Relaxed structures: Nb3Pt

In Nb3Pt, one Pt atom in 8 was replaced by Hf or Ta. All runs used one cell of 32 atoms, in which the atoms and the lattice relaxed.

Hf substituting for Pt in Nb3Pt (Pm-3n), 1 in 8, relaxed in r2SCAN:
{"group": "Im-3", "cell": {"a": 10.387}, "sites": [["Hf", "2a", 0, 0, 0], ["Nb", "24g", 0, 0.1273, 0.252], ["Nb", "24g", 0, 0.3762, 0.2515], ["Pt", "6b", 0, 0, 0.5], ["Pt", "8c", 0.25, 0.25, 0.25]]}

Hf substituting for Pt in Nb3Pt (Pm-3n), 1 in 8, relaxed in PBEsol:
{"group": "Im-3", "cell": {"a": 10.306}, "sites": [["Hf", "2a", 0, 0, 0], ["Nb", "24g", 0, 0.1271, 0.2527], ["Nb", "24g", 0, 0.3759, 0.2512], ["Pt", "6b", 0, 0, 0.5], ["Pt", "8c", 0.25, 0.25, 0.25]]}

Hf substituting for Pt in Nb3Pt (Pm-3n), 1 in 8, relaxed in r2SCAN+SOC:
{"group": "Im-3", "cell": {"a": 10.383}, "sites": [["Hf", "2a", 0, 0, 0], ["Nb", "24g", 0, 0.1272, 0.2521], ["Nb", "24g", 0, 0.3762, 0.2514], ["Pt", "6b", 0, 0, 0.5], ["Pt", "8c", 0.25, 0.25, 0.25]]}

Hf substituting for Pt in Nb3Pt (Pm-3n), 1 in 8, relaxed in HSE06:
{"group": "Im-3", "cell": {"a": 10.351}, "sites": [["Hf", "2a", 0, 0, 0], ["Nb", "24g", 0, 0.1273, 0.2517], ["Nb", "24g", 0, 0.3765, 0.2516], ["Pt", "6b", 0, 0, 0.5], ["Pt", "8c", 0.25, 0.25, 0.25]]}

Hf substituting for Pt in Nb3Pt (Pm-3n), 1 in 8, relaxed in HSE03:
{"group": "Im-3", "cell": {"a": 10.356}, "sites": [["Hf", "2a", 0, 0, 0], ["Nb", "24g", 0, 0.1273, 0.2518], ["Nb", "24g", 0, 0.3764, 0.2516], ["Pt", "6b", 0, 0, 0.5], ["Pt", "8c", 0.25, 0.25, 0.25]]}

Ta substituting for Pt in Nb3Pt (Pm-3n), 1 in 8, relaxed in r2SCAN:
{"group": "Im-3", "cell": {"a": 10.371}, "sites": [["Nb", "24g", 0, 0.1259, 0.2499], ["Nb", "24g", 0, 0.3759, 0.2517], ["Pt", "6b", 0, 0, 0.5], ["Pt", "8c", 0.25, 0.25, 0.25], ["Ta", "2a", 0, 0, 0]]}

Ta substituting for Pt in Nb3Pt (Pm-3n), 1 in 8, relaxed in PBEsol:
{"group": "Im-3", "cell": {"a": 10.291}, "sites": [["Nb", "24g", 0, 0.1258, 0.2504], ["Nb", "24g", 0, 0.3757, 0.2514], ["Pt", "6b", 0, 0, 0.5], ["Pt", "8c", 0.25, 0.25, 0.25], ["Ta", "2a", 0, 0, 0]]}

Ta substituting for Pt in Nb3Pt (Pm-3n), 1 in 8, relaxed in r2SCAN+SOC:
{"group": "Im-3", "cell": {"a": 10.367}, "sites": [["Nb", "24g", 0, 0.1259, 0.25], ["Nb", "24g", 0, 0.3759, 0.2515], ["Pt", "6b", 0, 0, 0.5], ["Pt", "8c", 0.25, 0.25, 0.25], ["Ta", "2a", 0, 0, 0]]}

Ta substituting for Pt in Nb3Pt (Pm-3n), 1 in 8, relaxed in HSE06:
{"group": "Im-3", "cell": {"a": 10.334}, "sites": [["Nb", "24g", 0, 0.1261, 0.2496], ["Nb", "24g", 0, 0.3761, 0.2517], ["Pt", "6b", 0, 0, 0.5], ["Pt", "8c", 0.25, 0.25, 0.25], ["Ta", "2a", 0, 0, 0]]}

Ta substituting for Pt in Nb3Pt (Pm-3n), 1 in 8, relaxed in HSE03:
{"group": "Im-3", "cell": {"a": 10.339}, "sites": [["Nb", "24g", 0, 0.126, 0.2497], ["Nb", "24g", 0, 0.376, 0.2518], ["Pt", "6b", 0, 0, 0.5], ["Pt", "8c", 0.25, 0.25, 0.25], ["Ta", "2a", 0, 0, 0]]}
